Relaxed structures from a DFT study of Bi on Mg's site in MgO (Fm-3m)

They can include metastable forms and reference structures, such as a clean host or a free molecule. Learned potentials proposed many of the starting structures, and made any amorphous part.

A periodic cell (BiMg38O39, charge +3), relaxed in r2SCAN:
78
Lattice="-6.306 4.204 6.306 -6.306 -6.306 4.204 6.306 4.204 6.306" pbc="T T T"
O -2.086 -2.082 2.08
O 0.001 0.001 2.083
Mg -2.192 0.003 2.183
Mg -4.114 -4.119 4.196
O -4.209 -2.095 4.196
Mg -2.097 -2.095 4.202
Mg -4.207 -0.002 4.208
O -2.095 0.002 4.206
O -4.218 2.12 4.22
Mg -2.094 2.1 4.207
O 0.001 2.091 4.205
Mg 2.096 2.099 4.207
Mg 0.001 0.008 4.268
O -4.219 -4.224 6.282
O -6.304 -2.107 6.287
Mg -4.206 -2.103 6.293
O -2.095 -2.108 6.295
Mg -6.305 -0.062 6.312
O -4.209 -0.011 6.305
Mg -2.097 -0.011 6.299
O 0.002 -0.018 6.312
Mg -4.112 2.012 6.305
O -6.304 2.125 6.304
O -2.092 2.105 6.309
Mg 0.001 2.107 6.296
O 2.095 2.104 6.309
O -4.218 4.202 6.302
Mg -2.029 4.202 6.302
O 0.001 4.201 6.302
Mg 2.031 4.201 6.302
O 4.218 4.2 6.301
Mg -6.305 -4.121 6.388
Mg -2.191 -2.108 8.318
Mg 0.002 0.083 8.325
O -8.398 -2.11 8.408
Mg -6.305 -2.099 8.412
O -4.211 -2.112 8.408
Mg -8.399 -0.007 8.403
O -6.304 -0.008 8.394
Mg -4.209 -0.009 8.403
O -2.085 -0.023 8.42
O -4.219 2.121 8.386
Mg -2.094 2.106 8.404
O 0.001 2.105 8.413
Mg 2.095 2.107 8.404
O -2.092 4.208 8.399
Mg 0.001 4.196 8.396
O 2.094 4.209 8.399
Mg -6.306 2.013 8.485
Mg -4.112 4.206 8.491
Mg 0.001 6.221 10.419
Bi -0.006 -2.096 10.501
O -8.4 -0.007 10.498
Mg -6.306 -0.01 10.511
O -4.211 -0.007 10.499
O 0.001 -0.02 10.505
Mg -2.19 0.083 10.502
O -6.304 2.115 10.497
Mg -4.206 2.108 10.508
O -2.095 2.106 10.502
Mg 0.001 2.164 10.495
O -4.209 4.205 10.513
Mg -2.097 4.2 10.514
O 0.001 4.208 10.521
O -2.085 6.321 10.525
Mg -6.304 2.089 12.54
Mg -8.4 -0.003 12.6
O -6.305 0.007 12.601
Mg -4.21 -0.002 12.601
O -2.086 -0.019 12.588
O -4.208 2.096 12.6
Mg -2.096 2.102 12.599
Mg -4.206 4.193 12.606
O -2.094 4.195 12.611
Mg -2.191 6.218 12.611
Mg -4.112 2.098 14.622
O -6.304 2.096 14.724
O -4.217 4.182 14.727

A periodic cell (BiMg38O39, charge +1), relaxed in r2SCAN:
78
Lattice="-6.306 4.204 6.306 -6.306 -6.306 4.204 6.306 4.204 6.306" pbc="T T T"
O -2.103 -2.093 2.088
Mg -2.174 0.001 2.157
O -0.007 -0.001 2.258
Mg -4.15 -4.146 4.197
O -4.201 -2.088 4.191
Mg -2.107 -2.092 4.2
Mg -4.215 -0.002 4.211
O -2.12 0.006 4.216
O -4.219 2.112 4.21
Mg -2.103 2.102 4.207
O -0.007 2.114 4.213
Mg 2.088 2.101 4.207
Mg -0.007 0.01 4.257
O -4.22 -4.217 6.291
O -6.315 -2.099 6.304
Mg -4.215 -2.103 6.29
O -2.12 -2.111 6.285
Mg -6.313 -0.06 6.313
O -4.201 -0.018 6.31
Mg -2.107 -0.013 6.301
O -0.009 -0.001 6.296
O -6.315 1.938 6.305
Mg -4.149 2.04 6.304
O -2.092 2.086 6.307
Mg -0.008 2.103 6.296
O 2.077 2.087 6.306
Mg -6.314 -4.148 6.36
Mg -2.172 -2.106 8.342
Mg -0.008 0.057 8.346
O -8.398 -2.11 8.39
Mg -6.314 -2.099 8.406
O -4.229 -2.11 8.39
Mg -8.409 -0.01 8.405
O -6.314 -0.016 8.418
Mg -4.219 -0.01 8.405
O -2.103 -0.012 8.414
O -4.219 2.111 8.393
Mg -2.103 2.108 8.402
O -0.008 2.114 8.389
Mg 2.087 2.108 8.402
O -2.092 4.208 8.417
Mg -0.007 4.197 8.4
O 2.077 4.208 8.416
Mg -6.314 2.041 8.462
Mg -4.149 4.204 8.464
Mg -0.008 6.246 10.447
O -10.354 -2.104 10.506
Mg -8.353 -2.104 10.506
O -6.313 -2.104 10.505
Mg -4.272 -2.105 10.503
O -2.276 -2.102 10.507
Bi -0.009 -2.103 10.506
O -8.399 0.012 10.5
Mg -6.314 -0.005 10.51
O -4.23 0.011 10.5
Mg -2.174 0.058 10.503
O -0.007 0.16 10.503
O -6.315 2.1 10.511
Mg -4.215 2.112 10.506
O -2.12 2.116 10.498
Mg -0.008 2.158 10.494
O -4.201 4.21 10.522
Mg -2.107 4.202 10.518
O -0.009 4.197 10.503
O -2.103 6.316 10.517
Mg -6.314 2.088 12.55
Mg -8.409 -0.003 12.6
O -6.314 -0.016 12.593
Mg -4.22 -0.004 12.599
O -2.103 -0.012 12.597
O -4.201 2.092 12.592
Mg -2.107 2.1 12.596
Mg -4.214 4.19 12.608
O -2.12 4.185 12.616
Mg -2.172 6.243 12.611
O -6.314 2.099 14.548
Mg -4.149 2.098 14.649
O -4.22 4.192 14.721

A periodic cell (BiMg38O39, charge -1), relaxed in r2SCAN:
78
Lattice="-6.306 4.204 6.306 -6.306 -6.306 4.204 6.306 4.204 6.306" pbc="T T T"
O -2.127 -2.118 2.098
Mg -2.184 0.003 2.162
O -0.14 -0.14 2.358
Mg -4.236 -4.226 4.19
O -4.212 -2.104 4.196
Mg -2.125 -2.109 4.2
Mg -4.224 -0.004 4.221
O -2.153 -0.006 4.24
O -4.211 2.083 4.182
Mg -2.102 2.099 4.201
O -0.004 2.112 4.195
Mg 2.088 2.101 4.201
Mg -0.026 0.004 4.264
O -3.923 4.038 6.173
Mg -6.321 -4.216 6.266
O -4.208 -4.208 6.3
O -6.302 -2.11 6.294
Mg -4.196 -2.124 6.295
O -2.104 -2.125 6.299
Mg -6.298 -0.091 6.331
O -4.168 -0.069 6.309
Mg -2.103 -0.033 6.309
O 0.004 0.031 6.268
Mg -4.13 2.018 6.307
O -2.053 2.048 6.3
Mg 0.001 2.101 6.288
O 2.091 2.1 6.299
Mg -2.024 4.186 6.286
Bi 6.294 4.2 6.298
O -6.142 1.801 6.452
Mg -0.011 0.072 8.341
O -8.365 -2.104 8.356
Mg -6.307 -2.12 8.387
O -4.224 -2.116 8.399
Mg -2.109 -2.103 8.425
Mg -8.412 -0.007 8.405
Mg -4.219 -0.015 8.406
O -2.134 -0.004 8.384
O -4.187 2.102 8.424
Mg -2.103 2.113 8.402
Mg 2.091 2.105 8.402
O -0.004 2.156 8.351
Mg -4.216 4.199 8.38
O -2.099 4.214 8.407
Mg -0.015 4.218 8.42
O -6.317 -0.058 8.456
Mg -6.311 2.027 8.468
O 2.043 4.202 8.452
O -0.174 0.298 10.36
O -6.314 -2.104 10.506
Mg -4.298 -2.088 10.521
O -8.413 -0.002 10.508
Mg -6.324 -0.003 10.519
O -4.269 0.051 10.507
Mg -2.189 0.081 10.501
O -6.325 2.068 10.539
Mg -4.218 2.131 10.499
O -2.151 2.167 10.499
Mg -0.022 2.19 10.477
O -4.218 4.222 10.508
Mg -2.127 4.221 10.511
O -0.02 4.209 10.514
O -2.119 6.303 10.503
Mg -0.004 6.313 10.539
O -2.399 -1.935 10.636
Mg -6.296 2.094 12.543
Mg -8.412 -0.004 12.604
O -6.319 -0.014 12.612
Mg -4.22 -0.001 12.606
O -2.112 0.016 12.626
O -4.168 2.104 12.567
Mg -2.096 2.102 12.586
Mg -4.197 4.207 12.607
O -2.109 4.203 12.611
Mg -2.088 6.322 12.615
O -6.18 2.241 14.449
Mg -4.137 2.097 14.646
O -4.193 4.218 14.709

A periodic cell (BiMg38O39, charge -1, atomic moments summing to 1.5 μB), relaxed in r2SCAN:
78
Lattice="-6.306 4.204 6.306 -6.306 -6.306 4.204 6.306 4.204 6.306" pbc="T T T"
O -2.137 -2.127 2.125
Mg -2.17 -0.016 2.15
O -0.111 -0.091 2.39
Mg -4.157 -4.153 4.178
O -4.176 -2.056 4.204
Mg -2.108 -2.086 4.204
Mg -4.217 0.014 4.229
O -2.148 0.013 4.249
O -4.213 2.105 4.207
Mg -2.104 2.101 4.206
O -0.008 2.12 4.206
Mg 2.087 2.099 4.202
Mg -0.017 0.01 4.282
Mg -6.314 -4.213 6.287
O -4.212 -4.21 6.301
O -6.307 -2.11 6.298
Mg -4.205 -2.111 6.294
O -2.121 -2.11 6.298
Mg -6.326 -0.097 6.329
O -4.207 -0.017 6.321
Mg -2.123 -0.009 6.315
O -0.017 0.026 6.276
Mg -4.215 2.107 6.307
O -2.096 2.089 6.307
Mg -0.014 2.096 6.295
O 2.048 2.06 6.295
Mg 1.997 4.191 6.31
Bi 6.294 4.198 6.305
O -6.408 1.794 6.406
O 3.887 4.109 6.401
O -8.366 -2.114 8.355
Mg -6.308 -2.117 8.386
O -4.228 -2.112 8.386
Mg -2.113 -2.107 8.412
Mg -8.407 -0.012 8.404
Mg -4.218 -0.011 8.407
O -2.115 -0.006 8.406
Mg 0.01 0.048 8.353
O -4.207 2.105 8.4
Mg -2.104 2.11 8.4
O -0.012 2.15 8.356
Mg 2.086 2.11 8.403
Mg -4.21 4.206 8.396
O -2.094 4.21 8.421
Mg -0.013 4.216 8.421
O -6.31 -0.051 8.451
Mg -6.333 2.051 8.453
O 2.045 4.213 8.453
O -10.209 -2.011 10.407
O 0.086 0.304 10.401
Mg -8.317 -2.092 10.497
O -6.313 -2.104 10.506
O -8.369 0.039 10.512
Mg -6.308 0.002 10.512
O -4.227 0.01 10.5
Mg -2.108 -0.01 10.499
O -6.305 2.073 10.53
Mg -4.199 2.107 10.492
O -2.114 2.114 10.486
Mg 0.005 2.195 10.478
O -4.201 4.209 10.51
Mg -2.117 4.209 10.513
O -0.015 4.207 10.508
O -2.111 6.309 10.507
Mg -0.008 6.311 10.521
Mg -6.304 2.088 12.525
Mg -8.409 -0.001 12.606
O -6.314 -0.021 12.602
Mg -4.217 -0.003 12.6
O -2.109 -0.007 12.6
O -4.173 2.086 12.558
Mg -2.104 2.084 12.579
Mg -4.213 4.185 12.604
O -2.145 4.154 12.603
Mg -2.165 6.252 12.63
O -6.209 2.19 14.417
Mg -4.151 2.114 14.656
O -4.184 4.225 14.683

A periodic cell (BiMg38O39, atomic moments summing to 0.8 μB), relaxed in r2SCAN:
78
Lattice="-6.306 4.204 6.306 -6.306 -6.306 4.204 6.306 4.204 6.306" pbc="T T T"
O -2.12 -2.109 2.099
Mg -2.178 -0.002 2.168
O -0.082 -0.102 2.336
Mg -4.194 -4.181 4.186
O -4.208 -2.095 4.195
Mg -2.118 -2.102 4.203
Mg -4.222 -0.002 4.217
O -2.142 0 4.234
O -4.219 2.1 4.199
Mg -2.105 2.1 4.204
O -0.006 2.112 4.202
Mg 2.089 2.103 4.206
Mg -0.018 0.004 4.269
O -3.984 4.125 6.227
Mg -6.319 -4.19 6.315
O -4.22 -4.219 6.29
O -6.308 -2.111 6.299
Mg -4.208 -2.115 6.292
O -2.118 -2.12 6.291
Mg -6.305 -0.081 6.325
O -4.187 -0.044 6.311
Mg -2.107 -0.021 6.306
O -0.002 0.025 6.277
Mg -4.147 2.029 6.308
O -2.077 2.072 6.302
Mg -0.002 2.106 6.291
O 2.088 2.094 6.302
Mg -2.039 4.193 6.292
O -0.008 4.202 6.302
O -6.235 1.854 6.41
Mg -0.008 0.068 8.336
O -8.381 -2.11 8.371
Mg -6.308 -2.113 8.398
O -4.221 -2.115 8.394
Mg -2.131 -2.098 8.378
Mg -8.41 -0.01 8.405
O -6.314 -0.047 8.442
Mg -4.218 -0.014 8.407
O -2.122 -0.005 8.397
O -4.201 2.104 8.41
Mg -2.104 2.112 8.4
O -0.008 2.143 8.365
Mg 2.088 2.109 8.402
Mg -4.189 4.198 8.429
O -2.101 4.213 8.414
Mg -0.013 4.21 8.41
O 2.059 4.208 8.436
Mg -6.314 2.027 8.474
O -0.085 0.246 10.399
Mg -4.282 -2.096 10.515
Bi -0.006 -2.097 10.498
O -8.41 0.004 10.505
Mg -6.319 -0.008 10.516
O -4.244 0.026 10.506
Mg -2.173 0.069 10.498
O -6.32 2.073 10.532
Mg -4.215 2.118 10.502
O -2.134 2.143 10.496
Mg -0.017 2.179 10.483
O -4.204 4.217 10.515
Mg -2.114 4.214 10.515
O -0.014 4.21 10.509
O -2.103 6.318 10.517
Mg -0.005 6.289 10.492
O -2.337 -2.027 10.58
Mg -6.303 2.093 12.54
Mg -8.412 -0.005 12.601
O -6.318 -0.015 12.605
Mg -4.219 -0.002 12.603
O -2.105 -0.002 12.608
O -4.179 2.097 12.572
Mg -2.099 2.101 12.589
Mg -4.204 4.199 12.605
O -2.114 4.194 12.612
Mg -2.128 6.279 12.619
O -6.24 2.198 14.472
Mg -4.146 2.101 14.64
O -4.2 4.209 14.707

A periodic cell (BiMg38O39, charge +2, atomic moments summing to 0.9 μB), relaxed in r2SCAN:
78
Lattice="-6.306 4.204 6.306 -6.306 -6.306 4.204 6.306 4.204 6.306" pbc="T T T"
O -2.094 -2.091 2.078
Mg -2.181 -0.001 2.167
O -0.003 -0.002 2.182
Mg -4.131 -4.136 4.192
O -4.204 -2.094 4.189
Mg -2.101 -2.096 4.196
Mg -4.209 -0.005 4.206
O -2.107 0.002 4.208
O -4.218 2.111 4.208
Mg -2.098 2.098 4.203
O -0.003 2.099 4.206
Mg 2.093 2.099 4.203
Mg -0.002 0.005 4.253
O -4.219 -4.222 6.283
O -6.307 -2.105 6.292
Mg -4.209 -2.105 6.286
O -2.107 -2.111 6.284
Mg -6.308 -0.061 6.307
O -4.203 -0.016 6.303
Mg -2.1 -0.014 6.296
O -0.001 -0.009 6.297
O -6.308 2.009 6.301
Mg -4.13 2.025 6.299
O -2.091 2.093 6.303
Mg -0.002 2.104 6.293
O 2.086 2.093 6.304
Mg -2.042 4.2 6.298
Mg -6.309 -4.138 6.37
Mg -2.179 -2.108 8.326
Mg -0.003 0.068 8.33
O -8.397 -2.113 8.395
Mg -6.308 -2.101 8.405
O -4.22 -2.113 8.394
Mg -8.404 -0.011 8.4
O -6.309 -0.015 8.401
Mg -4.214 -0.011 8.399
O -2.094 -0.018 8.413
O -4.218 2.113 8.385
Mg -2.098 2.106 8.399
O -0.003 2.109 8.398
Mg 2.092 2.105 8.399
O -2.091 4.207 8.405
Mg -0.002 4.195 8.393
O 2.085 4.207 8.404
Mg -6.309 2.025 8.47
Mg -4.13 4.203 8.473
Mg -0.003 6.234 10.43
O -10.421 -2.106 10.502
O -6.309 -2.105 10.501
Mg -4.269 -2.105 10.501
O -2.196 -2.106 10.501
O -8.397 0 10.495
Mg -6.308 -0.009 10.507
O -4.22 0.001 10.493
Mg -2.18 0.07 10.499
O -0.002 0.088 10.5
O -6.308 2.104 10.502
Mg -4.209 2.109 10.502
O -2.107 2.112 10.495
Mg -0.002 2.158 10.491
O -4.203 4.206 10.514
Mg -2.101 4.2 10.512
O -0.002 4.202 10.506
O -2.094 6.317 10.515
Mg -6.308 2.089 12.545
Mg -8.405 -0.004 12.595
O -6.309 -0.006 12.593
Mg -4.213 -0.004 12.595
O -2.094 -0.018 12.589
O -4.203 2.092 12.59
Mg -2.1 2.099 12.593
Mg -4.208 4.189 12.602
O -2.106 4.187 12.61
Mg -2.18 6.229 12.604
O -6.309 2.097 14.615
Mg -4.132 2.095 14.633
O -4.217 4.186 14.718
Bi -6.308 2.101 16.801

A periodic cell (BiMg79O80, charge +3), relaxed in r2SCAN:
160
Lattice="-4.204 8.408 8.408 -8.408 8.408 -4.204 -4.204 -8.408 8.408" pbc="T T T"
O -4.204 4.204 -2.102
O -6.329 6.327 -2.124
O -8.41 8.409 -2.109
Mg -8.409 6.213 -2.011
Bi 0 0.001 0
O -4.21 2.094 -0.003
Mg -2.194 2.197 -0.001
Mg -8.41 4.186 0.019
O -6.314 4.209 -0.004
Mg -4.224 4.223 -0.002
Mg -10.518 6.301 0.019
O -8.411 6.316 0.006
Mg -6.303 6.3 0.018
O -10.498 8.409 0.003
Mg -10.518 10.517 0.019
Mg -8.412 8.409 0.09
Mg -6.306 0.001 2.102
O -4.207 0.001 2.086
O -10.533 2.083 2.125
Mg -8.39 2.11 2.098
O -6.306 2.103 2.102
Mg -4.223 2.11 2.105
O -2.08 2.083 2.079
Mg -10.503 4.226 2.098
O -8.412 4.201 2.11
Mg -6.306 4.205 2.102
O -4.2 4.201 2.094
O -10.507 6.309 2.105
Mg -8.409 6.302 2.115
O -6.306 6.306 2.102
Mg -10.519 8.409 2.116
O -8.407 8.409 2.119
Mg -6.306 8.409 2.102
O -10.507 10.509 2.105
Mg -8.409 10.515 2.115
Mg -10.502 12.592 2.098
Mg -2.194 0.001 2.191
O -2.102 -4.203 4.204
Mg -6.293 -2.106 4.204
O -4.196 -2.098 4.196
O -10.516 0.001 4.206
Mg -8.318 0.001 4.207
O -6.289 0 4.202
Mg -4.217 0.001 4.221
O -8.402 2.094 4.206
Mg -6.293 2.107 4.204
O -4.196 2.099 4.196
Mg -10.419 2.197 4.205
O -10.52 4.212 4.206
Mg -8.389 4.223 4.205
O -6.298 4.209 4.208
Mg -4.203 4.187 4.184
O -2.102 4.205 4.204
Mg -10.507 6.323 4.206
O -8.4 6.31 4.212
Mg -6.309 6.3 4.186
O -4.201 6.316 4.198
O -10.507 8.409 4.207
Mg -8.425 8.409 4.191
O -6.291 8.409 4.201
Mg -10.507 10.495 4.206
O -8.4 10.507 4.212
O -10.519 12.605 4.206
Mg -4.203 6.213 6.214
Mg -6.396 8.409 6.215
Mg -6.31 -4.182 6.298
O -4.202 -4.196 6.315
Mg -8.389 -2.107 6.314
O -6.302 -2.099 6.303
Mg -4.202 -2.085 6.303
O -8.405 0 6.293
Mg -6.292 0.001 6.314
O -4.201 0.001 6.303
O -10.533 2.082 6.284
Mg -8.389 2.109 6.314
O -6.303 2.101 6.303
Mg -4.202 2.087 6.303
O -12.615 4.212 6.296
Mg -10.506 4.226 6.313
O -8.408 4.205 6.306
Mg -6.31 4.184 6.298
O -4.201 4.198 6.315
Mg -12.614 6.322 6.309
O -10.514 6.309 6.309
Mg -8.428 6.301 6.298
O -6.283 6.327 6.328
O -12.615 8.409 6.309
Mg -10.524 8.409 6.297
O -8.411 8.409 6.318
Mg -12.614 10.495 6.309
O -10.514 10.509 6.309
Mg -8.428 10.517 6.298
O -12.615 12.605 6.296
Mg -10.506 12.592 6.314
Mg -10.42 0.001 6.397
Mg -12.613 2.197 6.397
O -4.204 -6.312 8.408
O -6.297 -4.196 8.405
Mg -4.204 -4.109 8.408
O -8.416 -2.098 8.399
Mg -6.309 -2.086 8.406
O -4.204 -2.084 8.408
O -10.526 0.001 8.411
Mg -8.391 0.001 8.421
O -6.309 0.001 8.405
Mg -4.204 0.001 8.408
O -12.615 2.094 8.414
Mg -10.507 2.109 8.426
O -8.416 2.099 8.399
Mg -6.309 2.087 8.406
O -4.204 2.086 8.408
Mg -4.204 4.11 8.408
Mg -12.614 4.223 8.427
O -10.518 4.201 8.404
Mg -8.428 4.187 8.406
O -6.297 4.198 8.405
Mg -6.398 6.213 8.407
O -12.621 6.31 8.416
Mg -10.523 6.302 8.407
O -8.414 6.316 8.405
O -4.204 6.312 8.408
Mg -12.599 8.409 8.39
O -10.527 8.409 8.409
Mg -8.498 8.409 8.405
O -6.299 8.409 8.406
O -12.621 10.507 8.416
Mg -10.523 10.515 8.407
Mg -14.623 8.409 10.42
Mg -6.314 -4.182 10.514
Mg -8.408 -2.106 10.497
O -6.309 -2.099 10.506
O -8.409 0.001 10.493
Mg -6.298 0.001 10.496
O -10.51 2.103 10.51
Mg -8.408 2.107 10.497
O -6.309 2.101 10.506
O -12.616 4.208 10.518
Mg -10.51 4.205 10.51
O -8.404 4.209 10.502
Mg -6.314 4.184 10.514
O -14.736 6.327 10.533
Mg -12.594 6.3 10.506
O -10.51 6.306 10.51
Mg -8.427 6.3 10.513
O -6.284 6.327 10.487
O -12.609 8.409 10.525
Mg -8.405 0.001 12.522
Mg -6.298 -2.107 12.592
O -6.319 0.001 12.609
Mg -10.514 2.109 12.594
O -8.406 2.093 12.606
Mg -6.298 2.109 12.593
Mg -12.592 4.186 12.613
O -10.502 4.2 12.616
Mg -8.407 4.223 12.592
Mg -14.622 6.212 12.613
O -12.606 6.315 12.615
Mg -8.407 2.197 14.623
O -8.406 0.001 14.721
O -10.487 2.083 14.736

A periodic cell (BiMg79O80, charge +1), relaxed in r2SCAN:
160
Lattice="-4.204 8.408 8.408 -8.408 8.408 -4.204 -4.204 -8.408 8.408" pbc="T T T"
O -4.204 4.204 -2.102
O -6.315 6.313 -2.11
Mg -8.409 6.237 -2.035
O -8.41 8.408 -1.936
Bi 0 0.001 0
O -4.225 2.116 -0.003
Mg -2.169 2.17 -0.001
Mg -8.41 4.19 0.016
O -6.312 4.208 -0.001
Mg -4.22 4.218 -0.002
Mg -10.515 6.303 0.014
O -8.411 6.292 0.021
Mg -6.306 6.303 0.015
Mg -10.515 10.513 0.014
Mg -8.413 8.408 0.068
Mg -6.306 0 2.102
O -4.224 0 2.112
O -10.518 2.095 2.111
Mg -8.394 2.105 2.102
O -6.306 2.104 2.102
Mg -4.219 2.105 2.102
O -2.095 2.095 2.093
Mg -10.506 4.219 2.101
O -8.409 4.2 2.108
Mg -6.306 4.204 2.102
O -4.203 4.2 2.097
O -10.51 6.309 2.106
Mg -8.409 6.3 2.11
O -6.306 6.304 2.102
Mg -10.52 8.408 2.11
O -8.412 8.408 2.11
Mg -6.306 8.408 2.102
O -10.51 10.507 2.106
Mg -8.409 10.516 2.11
Mg -10.506 12.597 2.101
Mg -2.17 0 2.168
O -2.102 -4.204 4.204
Mg -6.298 -2.108 4.205
O -4.202 -2.099 4.198
O -10.343 0 4.205
Mg -8.34 0 4.209
O -6.298 0 4.208
Mg -4.218 0 4.217
O -2.119 0 4.223
O -8.388 2.116 4.207
Mg -6.298 2.108 4.205
O -4.202 2.099 4.198
Mg -10.444 2.17 4.205
O -10.496 4.226 4.206
Mg -8.393 4.218 4.206
O -6.301 4.208 4.205
Mg -4.203 4.19 4.189
O -2.102 4.204 4.204
Mg -10.505 6.315 4.205
O -8.402 6.309 4.207
Mg -6.306 6.303 4.19
O -4.201 6.292 4.183
O -10.513 8.408 4.201
Mg -8.421 8.408 4.19
O -6.316 8.408 4.185
Mg -10.505 10.501 4.205
O -8.402 10.507 4.206
O -10.496 12.59 4.206
Mg -4.203 6.238 6.239
Mg -6.372 8.408 6.239
Mg -6.308 -4.189 6.302
O -4.203 -4.182 6.292
Mg -8.394 -2.105 6.311
O -6.302 -2.099 6.306
Mg -4.204 -2.093 6.301
O -8.389 0 6.322
Mg -6.299 0 6.316
O -4.208 0 6.309
O -10.519 2.095 6.298
Mg -8.394 2.105 6.311
O -6.302 2.099 6.306
Mg -4.204 2.093 6.301
O -12.614 4.225 6.32
Mg -10.509 4.219 6.31
O -8.408 4.204 6.306
Mg -6.308 4.189 6.302
O -4.202 4.183 6.292
Mg -12.613 6.315 6.311
O -10.514 6.309 6.306
Mg -8.422 6.303 6.302
O -6.297 6.314 6.314
O -12.609 8.408 6.303
Mg -10.517 8.408 6.296
O -8.427 8.408 6.29
Mg -12.613 10.501 6.311
O -10.514 10.507 6.306
Mg -8.423 10.513 6.302
O -12.614 12.59 6.32
Mg -10.509 12.597 6.31
Mg -10.444 0 6.374
Mg -12.613 2.17 6.373
O -4.204 -6.14 8.408
O -6.32 -4.182 8.406
Mg -4.204 -4.135 8.408
O -8.414 -2.099 8.406
Mg -6.311 -2.093 8.408
O -4.204 -2.089 8.408
O -10.501 0 8.428
Mg -8.396 0 8.422
O -6.304 0 8.411
Mg -4.204 0 8.408
O -12.615 2.116 8.429
Mg -10.51 2.105 8.423
O -8.414 2.099 8.406
Mg -6.311 2.093 8.408
O -4.204 2.089 8.408
Mg -4.204 4.134 8.408
Mg -12.614 4.218 8.424
O -10.516 4.2 8.407
Mg -8.424 4.19 8.407
O -6.32 4.183 8.407
O -4.204 6.139 8.409
Mg -6.373 6.238 8.407
O -12.615 6.309 8.414
Mg -10.518 6.3 8.407
O -8.429 6.292 8.405
O -14.698 8.408 8.389
Mg -12.598 8.408 8.396
O -10.518 8.408 8.404
Mg -8.476 8.408 8.403
O -6.473 8.408 8.408
O -12.614 10.507 8.414
Mg -10.518 10.516 8.408
Mg -14.647 8.408 10.444
Mg -6.31 -4.189 10.511
Mg -8.408 -2.108 10.502
O -6.306 -2.099 10.506
O -8.404 0 10.502
Mg -6.296 0 10.503
O -10.51 2.104 10.51
Mg -8.408 2.108 10.502
O -6.306 2.099 10.506
O -12.613 4.208 10.516
Mg -10.51 4.204 10.51
O -8.407 4.208 10.505
Mg -6.31 4.189 10.512
O -14.722 6.313 10.519
Mg -12.598 6.303 10.51
O -10.51 6.304 10.51
Mg -8.423 6.303 10.51
O -6.299 6.313 10.501
O -12.593 8.408 10.501
Mg -8.403 0 12.545
Mg -6.302 -2.105 12.598
Mg -10.51 2.105 12.598
O -8.405 2.116 12.592
Mg -6.302 2.105 12.598
Mg -12.596 4.19 12.614
O -10.505 4.2 12.613
Mg -8.407 4.218 12.596
Mg -14.647 6.237 12.613
O -12.592 6.292 12.615
O -8.407 0 14.548
Mg -8.407 2.171 14.648
O -10.502 2.095 14.722
